Relaxed structures: TiV14W12

A second Ti atom was put on V sites at different distances from the first, in Ti-doped V5W4. All runs used one cell of 27 atoms, in which the atoms and the lattice relaxed.

TiV14W12 (I4/mmm), relaxed in r2SCAN:
{"group": "I4/mmm", "cell": {"a": 9.206, "c": 9.245}, "sites": [["Ti", "2a", 0, 0, 0], ["V", "4e", 0, 0, 0.3336], ["V", "8i", 0, 0.3355, 0], ["V", "16n", 0, 0.3367, 0.3335], ["W", "8h", 0.1662, 0.1662, 0.5], ["W", "16m", 0.1685, 0.1685, 0.1685]]}

TiV14W12 (I4/mmm), relaxed in PBEsol:
{"group": "I4/mmm", "cell": {"a": 9.146, "c": 9.182}, "sites": [["Ti", "2a", 0, 0, 0], ["V", "4e", 0, 0, 0.3339], ["V", "8i", 0, 0.3365, 0], ["V", "16n", 0, 0.337, 0.3335], ["W", "8h", 0.166, 0.166, 0.5], ["W", "16m", 0.1679, 0.1679, 0.1683]]}

Ti2V13W12 (I4/mmm), close pair, relaxed in r2SCAN:
{"group": "I4/mmm", "cell": {"a": 9.234, "c": 9.267}, "sites": [["Ti", "4e", 0, 0, 0.3337], ["V", "2a", 0, 0, 0], ["V", "8i", 0, 0.337, 0], ["V", "16n", 0, 0.3364, 0.333], ["W", "8h", 0.1708, 0.1708, 0.5], ["W", "16m", 0.1683, 0.1683, 0.165]]}

Ti2V13W12 (I4/mmm), close pair, relaxed in PBEsol:
{"group": "I4/mmm", "cell": {"a": 9.17, "c": 9.204}, "sites": [["Ti", "4e", 0, 0, 0.3332], ["V", "2a", 0, 0, 0], ["V", "8i", 0, 0.3374, 0], ["V", "16n", 0, 0.3371, 0.333], ["W", "8h", 0.1699, 0.1699, 0.5], ["W", "16m", 0.1678, 0.1678, 0.1652]]}

Ti2V13W12 (Cm), far pair, relaxed in r2SCAN:
{"group": "Cm", "cell": {"a": 13.076, "b": 9.233, "c": 9.236, "beta": 134.89}, "sites": [["Ti", "2a", 0.3335, 0, 0.9949], ["Ti", "2a", 0.4997, 0.5, 0], ["V", "2a", 0.0001, 0, 0.6654], ["V", "2a", 0.1665, 0.5, 0.6668], ["V", "2a", 0.1667, 0.5, 0.3313], ["V", "2a", 0.1672, 0.5, 0.0042], ["V", "2a", 0.3333, 0, 0.6682], ["V", "2a", 0.3335, 0, 0.3327], ["V", "2a", 0.4997, 0.5, 0.3358], ["V", "4b", 0.0036, 0.3309, 0.0012], ["V", "4b", 0.1624, 0.1672, 0.6601], ["V", "4b", 0.3337, 0.3373, 0.3341], ["W", "4b", 0.0017, 0.3317, 0.3376], ["W", "4b", 0.1667, 0.1709, 0.0003], ["W", "4b", 0.1688, 0.1681, 0.3375], ["W", "4b", 0.3316, 0.3312, 0.0006], ["W", "4b", 0.3316, 0.332, 0.663], ["W", "4b", 0.4998, 0.1658, 0.6661]]}

Ti2V13W12 (Cm), far pair, relaxed in PBEsol:
{"group": "Cm", "cell": {"a": 12.989, "b": 9.173, "c": 9.17, "beta": 134.89}, "sites": [["Ti", "2a", 0.3334, 0, 0.9949], ["Ti", "2a", 0.4998, 0.5, 0.0001], ["V", "2a", 0.1662, 0.5, 0.6666], ["V", "2a", 0.167, 0.5, 0.0042], ["V", "2a", 0.1671, 0.5, 0.3312], ["V", "2a", 0.3334, 0, 0.6683], ["V", "2a", 0.3338, 0, 0.3334], ["V", "2a", 0.4996, 0.5, 0.6639], ["V", "2a", 0.4998, 0.5, 0.3366], ["V", "4b", 0.0034, 0.3322, 0.0011], ["V", "4b", 0.1628, 0.1666, 0.6606], ["V", "4b", 0.3336, 0.3375, 0.3339], ["W", "4b", 0.0015, 0.3321, 0.3374], ["W", "4b", 0.1667, 0.1702, 0.0006], ["W", "4b", 0.1685, 0.1676, 0.3366], ["W", "4b", 0.3318, 0.3324, 0.6638], ["W", "4b", 0.3318, 0.332, 0.0002], ["W", "4b", 0.4998, 0.1657, 0.666]]}
